Trigonal WZr2Mo2C5 from first principles

WZr2Mo2C5 was built from WTi2Mo2C5 (R3m; itself made from Ta4WC5 by substitution) by replacing Ti by Zr.

The geometry is from r2SCAN (VASP, 520 eV cutoff) under symmetry constraints. Values from PBEsol (VASP) and the machine-learned potential PET-OMAD-S follow a separate relaxation.

Computing times, on virtual CPUs of a shared Intel Xeon server
Method | k-points | One run
r2SCAN (VASP) | 11×11×11 | 3.6 min on 6 CPUs
PBEsol (VASP) | 11×11×11 | 4.2 min on 2 CPUs
PET-OMAD-S | n/a | under 1 s on 1 CPU
One run is the wall time to compute the 10-atom cell from scratch, at fixed geometry with those k-points, plus any analysis of its bands, orbitals and charges, which differs between methods.

A machine-learned potential finds that this structure, once disturbed, distorts and gains at least 12 meV per atom. The formation energy's elemental references include diamond-cubic C. The density of states is a broadened average over interpolated bands, and can be 20% or more from the value at the Fermi level itself.

Method | Formation energy (eV/atom) | Volume per atom (Å³) | Bulk modulus (GPa) | Density of states at E_F (states/eV per atom)
r2SCAN | −0.344 | 11.35 | n/a | 0.50
PBEsol | −0.314 | 11.11 | n/a | 0.51
PET-OMAD-S | −0.331 | 11.08 | 279 | n/a

It has no band gap in r2SCAN.

At 0 K, PET-OMAD-S finds it unstable, with imaginary vibration in a supercell of 40 atoms (down to 150i cm⁻¹).

The crystal is trigonal (R3m). Its primitive cell in POSCAR format:
WZr2Mo2C5
1.0
1.594 -2.7609 0
1.594 2.7609 0
-1.594 0.9203 12.8989
C Zr Mo W
5 2 2 1
Direct
0.195 0.5975 0.7925
0.9884 0.9942 0.9825
0.8001 0.4 0.2001
0.4035 0.2017 0.6052
0.6123 0.8062 0.4185
0.2045 0.1022 0.3067
0.3952 0.6976 0.0928
0.5935 0.2968 0.8903
0.8002 0.9001 0.7003
0.0073 0.5037 0.511